Relaxed structures: RuNi6Cu

One point defect at a time was put into RuNi6Cu: Ru vacancy; Ni-on-Ru antisite; Cu-on-Ru antisite. The perfect cell has 32 atoms. Its lattice was held, and the atoms relaxed.

RuNi6Cu (P4/mmm), spin-polarized, relaxed in PBEsol:
{"group": "P4/mmm", "cell": {"a": 3.526, "c": 6.978}, "sites": [["Cu", "1d", 0.5, 0.5, 0.5], ["Ni", "1a", 0, 0, 0], ["Ni", "1b", 0, 0, 0.5], ["Ni", "4i", 0, 0.5, 0.251], ["Ru", "1c", 0.5, 0.5, 0]]}

A neutral Ru vacancy in RuNi6Cu (P4/mmm), 32-atom cell, spin-polarized, relaxed in PBEsol:
{"group": "I4/mmm", "cell": {"a": 7.051, "c": 13.957}, "sites": [["Cu", "4d", 0, 0.5, 0.25], ["Cu", "4e", 0, 0, 0.2495], ["Ni", "8f", 0.25, 0.25, 0.25], ["Ni", "8h", 0.2466, 0.2466, 0], ["Ni", "16n", 0, 0.2465, 0.1238], ["Ni", "16n", 0, 0.2509, 0.3746], ["Ru", "2b", 0, 0, 0.5], ["Ru", "4c", 0, 0.5, 0]]}

A neutral Ni-on-Ru antisite in RuNi6Cu (P4/mmm), 32-atom cell, spin-polarized, relaxed in PBEsol:
{"group": "I4/mmm", "cell": {"a": 7.051, "c": 13.957}, "sites": [["Cu", "4d", 0, 0.5, 0.25], ["Cu", "4e", 0, 0, 0.25], ["Ni", "2a", 0, 0, 0], ["Ni", "8f", 0.25, 0.25, 0.25], ["Ni", "8h", 0.2492, 0.2492, 0], ["Ni", "16n", 0, 0.248, 0.1249], ["Ni", "16n", 0, 0.2507, 0.3743], ["Ru", "2b", 0, 0, 0.5], ["Ru", "4c", 0, 0.5, 0]]}

A neutral Cu-on-Ru antisite in RuNi6Cu (P4/mmm), 32-atom cell, spin-polarized, relaxed in PBEsol:
{"group": "I4/mmm", "cell": {"a": 7.051, "c": 13.957}, "sites": [["Cu", "2a", 0, 0, 0], ["Cu", "4d", 0, 0.5, 0.25], ["Cu", "4e", 0, 0, 0.2496], ["Ni", "8f", 0.25, 0.25, 0.25], ["Ni", "8h", 0.2496, 0.2496, 0], ["Ni", "16n", 0, 0.2499, 0.1256], ["Ni", "16n", 0, 0.2504, 0.3743], ["Ru", "2b", 0, 0, 0.5], ["Ru", "4c", 0, 0.5, 0]]}
